Relaxed structures: TiNb3C2N2

One point defect at a time was put into TiNb3C2N2: N vacancy (next to 3 Nb and 3 Ti); Ti vacancy; H interstitial. The perfect cell has 32 atoms. Its lattice was held, and the atoms relaxed.

TiNb3C2N2 (R3m), relaxed in r2SCAN:
{"group": "R3m", "cell": {"a": 3.119, "c": 30.643}, "sites": [["C", "3a", 0, 0, 0.2492], ["C", "3a", 0, 0, 0.7523], ["N", "3a", 0, 0, 0.0004], ["N", "3a", 0, 0, 0.4988], ["Nb", "3a", 0, 0, 0.3783], ["Nb", "3a", 0, 0, 0.6219], ["Nb", "3a", 0, 0, 0.8761], ["Ti", "3a", 0, 0, 0.123]]}

TiNb3C2N2 (R3m), relaxed in r2SCAN+SOC:
{"group": "R3m", "cell": {"a": 3.119, "c": 30.646}, "sites": [["C", "3a", 0, 0, 0.2492], ["C", "3a", 0, 0, 0.7523], ["N", "3a", 0, 0, 0.0004], ["N", "3a", 0, 0, 0.4988], ["Nb", "3a", 0, 0, 0.3783], ["Nb", "3a", 0, 0, 0.6219], ["Nb", "3a", 0, 0, 0.8761], ["Ti", "3a", 0, 0, 0.123]]}

A neutral N vacancy (next to 3 Nb and 3 Ti) in TiNb3C2N2 (R3m), 32-atom cell, relaxed in r2SCAN:
{"group": "R3m", "cell": {"a": 6.238, "c": 30.643}, "sites": [["C", "3a", 0, 0, 0.2524], ["C", "3a", 0, 0, 0.7487], ["C", "9b", 0.0028, 0.5014, 0.7485], ["C", "9b", 0.1679, 0.3357, 0.5863], ["N", "3a", 0, 0, 0.5], ["N", "9b", 0.0021, 0.5011, 0.5006], ["N", "9b", 0.0022, 0.5011, 0.9984], ["Nb", "3a", 0, 0, 0.1218], ["Nb", "3a", 0, 0, 0.3766], ["Nb", "3a", 0, 0, 0.8797], ["Nb", "9b", 0.0047, 0.5024, 0.1223], ["Nb", "9b", 0.0074, 0.5037, 0.3758], ["Nb", "9b", 0.1676, 0.3352, 0.2114], ["Ti", "3a", 0, 0, 0.6227], ["Ti", "9b", 0.1738, 0.3476, 0.9565]]}

A neutral N vacancy (next to 3 Nb and 3 Ti) in TiNb3C2N2 (R3m), 32-atom cell, relaxed in PBEsol:
{"group": "R3m", "cell": {"a": 6.197, "c": 30.388}, "sites": [["C", "3a", 0, 0, 0.2512], ["C", "3a", 0, 0, 0.7475], ["C", "9b", 0.002, 0.501, 0.747], ["C", "9b", 0.1677, 0.3354, 0.5848], ["N", "3a", 0, 0, 0.4999], ["N", "9b", 0.1677, 0.3354, 0.3351], ["N", "9b", 0.1678, 0.3356, 0.8328], ["Nb", "3a", 0, 0, 0.1206], ["Nb", "3a", 0, 0, 0.6241], ["Nb", "3a", 0, 0, 0.8778], ["Nb", "9b", 0.0012, 0.5006, 0.1222], ["Nb", "9b", 0.1687, 0.3374, 0.2106], ["Nb", "9b", 0.1706, 0.3412, 0.9577], ["Ti", "3a", 0, 0, 0.3768], ["Ti", "9b", 0.014, 0.507, 0.3767]]}

A neutral N vacancy (next to 3 Nb and 3 Ti) in TiNb3C2N2 (R3m), 32-atom cell, relaxed in r2SCAN+SOC:
{"group": "R3m", "cell": {"a": 6.238, "c": 30.646}, "sites": [["C", "3a", 0, 0, 0.2525], ["C", "3a", 0, 0, 0.7488], ["C", "9b", 0.0029, 0.5014, 0.7485], ["C", "9b", 0.1678, 0.3356, 0.5863], ["N", "3a", 0, 0, 0.5001], ["N", "9b", 0.0021, 0.5011, 0.9984], ["N", "9b", 0.0023, 0.5011, 0.5006], ["Nb", "3a", 0, 0, 0.1218], ["Nb", "3a", 0, 0, 0.3765], ["Nb", "3a", 0, 0, 0.8797], ["Nb", "9b", 0.0051, 0.5025, 0.1223], ["Nb", "9b", 0.0074, 0.5037, 0.3758], ["Nb", "9b", 0.1672, 0.3345, 0.2114], ["Ti", "3a", 0, 0, 0.6227], ["Ti", "9b", 0.1738, 0.3475, 0.9566]]}

A neutral Ti vacancy in TiNb3C2N2 (R3m), 32-atom cell, relaxed in r2SCAN:
{"group": "R3m", "cell": {"a": 6.238, "c": 30.643}, "sites": [["C", "3a", 0, 0, 0.2522], ["C", "3a", 0, 0, 0.7485], ["C", "9b", 0.0054, 0.5027, 0.749], ["C", "9b", 0.1719, 0.3437, 0.5843], ["N", "3a", 0, 0, 0.4999], ["N", "3a", 0, 0, 0.9985], ["N", "9b", 0.015, 0.5075, 0.0008], ["N", "9b", 0.1698, 0.3397, 0.8343], ["Nb", "3a", 0, 0, 0.1225], ["Nb", "3a", 0, 0, 0.3778], ["Nb", "3a", 0, 0, 0.8743], ["Nb", "9b", 0.0119, 0.5059, 0.3733], ["Nb", "9b", 0.1702, 0.3404, 0.4557], ["Nb", "9b", 0.1725, 0.3449, 0.2132], ["Ti", "9b", 0.0001, 0.5, 0.6237]]}

A neutral Ti vacancy in TiNb3C2N2 (R3m), 32-atom cell, relaxed in PBEsol:
{"group": "R3m", "cell": {"a": 6.197, "c": 30.388}, "sites": [["C", "3a", 0, 0, 0.2477], ["C", "3a", 0, 0, 0.7515], ["C", "9b", 0.0072, 0.5036, 0.2486], ["C", "9b", 0.169, 0.338, 0.0844], ["N", "3a", 0, 0, 0.5017], ["N", "3a", 0, 0, 0.9997], ["N", "9b", 0.0062, 0.5031, 0.9991], ["N", "9b", 0.1734, 0.3467, 0.8331], ["Nb", "3a", 0, 0, 0.1229], ["Nb", "3a", 0, 0, 0.3771], ["Nb", "3a", 0, 0, 0.6256], ["Nb", "9b", 0.0057, 0.5029, 0.377], ["Nb", "9b", 0.0089, 0.5044, 0.6207], ["Nb", "9b", 0.1715, 0.343, 0.4602], ["Ti", "9b", 0.1668, 0.3336, 0.2093]]}

A neutral Ti vacancy in TiNb3C2N2 (R3m), 32-atom cell, relaxed in r2SCAN+SOC:
{"group": "R3m", "cell": {"a": 6.238, "c": 30.646}, "sites": [["C", "3a", 0, 0, 0.2523], ["C", "3a", 0, 0, 0.7485], ["C", "9b", 0.0054, 0.5027, 0.749], ["C", "9b", 0.1719, 0.3438, 0.5843], ["N", "3a", 0, 0, 0.4999], ["N", "3a", 0, 0, 0.9985], ["N", "9b", 0.0151, 0.5075, 0.0008], ["N", "9b", 0.1699, 0.3397, 0.8343], ["Nb", "3a", 0, 0, 0.1225], ["Nb", "3a", 0, 0, 0.3778], ["Nb", "3a", 0, 0, 0.8743], ["Nb", "9b", 0.0119, 0.5059, 0.3734], ["Nb", "9b", 0.1702, 0.3404, 0.4557], ["Nb", "9b", 0.1725, 0.345, 0.2132], ["Ti", "9b", 0, 0.5, 0.6237]]}

A neutral H interstitial in TiNb3C2N2 (R3m), 32-atom cell, relaxed in r2SCAN:
33
Lattice="6.2381 0 0 -3.119 -5.4023 0 0 -3.6016 -10.2144" pbc="T T T"
N -1.537 -6.32 -10.177
N 1.587 -6.319 -10.191
N 0.026 -3.613 -10.177
N 3.146 -3.617 -10.111
Nb 0.03 -7.195 -8.784
Nb 3.139 -7.214 -8.797
Nb 1.567 -4.532 -8.784
Nb 4.707 -4.518 -8.797
C 0.01 -5.408 -7.589
C 3.144 -5.416 -7.585
C 1.585 -2.716 -7.591
C 4.703 -2.716 -7.585
Nb -1.521 -6.308 -6.372
Nb 1.559 -6.303 -6.383
Nb 0.024 -3.632 -6.372
Nb 3.147 -3.618 -6.365
N -1.538 -4.514 -5.023
N 1.579 -4.516 -5.017
N 0.008 -1.805 -5.031
N 3.141 -1.81 -5.017
Ti 3.086 -5.52 -3.751
Ti 4.764 -2.613 -3.751
Ti 0.01 -5.408 -3.74
Ti 1.55 -2.696 -3.715
H 4.011 -4.116 -2.975
C 1.574 -6.311 -2.583
C 0.023 -3.599 -2.588
C 1.568 -0.922 -2.588
C 3.097 -3.589 -2.537
Nb -1.427 -4.578 -1.265
Nb 1.529 -4.555 -1.335
Nb 0.024 -1.815 -1.313
Nb 3.15 -1.747 -1.335

A neutral H interstitial in TiNb3C2N2 (R3m), 32-atom cell, relaxed in PBEsol:
33
Lattice="6.1967 0 0 -3.0984 -5.3665 0 0 -3.5777 -10.1295" pbc="T T T"
N -1.531 -6.277 -10.092
N 1.577 -6.277 -10.106
N 0.023 -3.586 -10.092
N 3.125 -3.593 -10.041
Nb 0.026 -7.151 -8.727
Nb 3.118 -7.167 -8.734
Nb 1.559 -4.496 -8.727
Nb 4.67 -4.485 -8.738
C 0.011 -5.373 -7.526
C 3.121 -5.379 -7.521
C 1.574 -2.697 -7.527
C 4.669 -2.697 -7.521
Nb -1.517 -6.27 -6.306
Nb 1.553 -6.263 -6.316
Nb 0.024 -3.601 -6.306
Nb 3.124 -3.592 -6.3
N -1.532 -4.482 -4.973
N 1.567 -4.485 -4.969
N 0.011 -1.795 -4.986
N 3.118 -1.798 -4.969
Ti 3.06 -5.477 -3.728
Ti 0.013 -5.374 -3.712
Ti 1.542 -2.679 -3.695
Ti 4.724 -2.595 -3.728
H 4.026 -4.113 -2.97
C 1.559 -6.267 -2.556
C 0.021 -3.578 -2.562
C 1.56 -0.912 -2.562
C 3.087 -3.571 -2.528
Nb 1.532 -4.516 -1.313
Nb 0.021 -1.801 -1.298
Nb 3.127 -1.752 -1.313
Nb -1.437 -4.537 -1.244

A neutral H interstitial in TiNb3C2N2 (R3m), 32-atom cell, relaxed in r2SCAN+SOC:
33
Lattice="6.2379 0 0 -3.119 -5.4022 0 0 -3.6015 -10.2154" pbc="T T T"
N -1.536 -6.32 -10.179
N 1.587 -6.319 -10.191
N 0.027 -3.613 -10.179
N 3.145 -3.617 -10.113
Nb 0.029 -7.195 -8.784
Nb 3.139 -7.215 -8.798
Nb 1.567 -4.531 -8.784
Nb 4.706 -4.518 -8.798
C 0.01 -5.408 -7.59
C 3.143 -5.416 -7.586
C 1.585 -2.716 -7.59
C 4.703 -2.715 -7.586
Nb -1.522 -6.307 -6.373
Nb 1.56 -6.303 -6.384
Nb 0.023 -3.632 -6.373
Nb 3.149 -3.619 -6.366
N -1.538 -4.514 -5.023
N 1.579 -4.516 -5.018
N 0.008 -1.805 -5.032
N 3.141 -1.81 -5.018
Ti 3.086 -5.52 -3.751
Ti 4.764 -2.614 -3.751
Ti 0.01 -5.408 -3.741
Ti 1.55 -2.696 -3.716
H 4.01 -4.116 -2.976
C 1.575 -6.311 -2.581
C 0.023 -3.599 -2.589
C 1.568 -0.922 -2.589
C 3.096 -3.588 -2.538
Nb -1.427 -4.578 -1.266
Nb 1.528 -4.553 -1.335
Nb 0.027 -1.816 -1.313
Nb 3.148 -1.748 -1.335
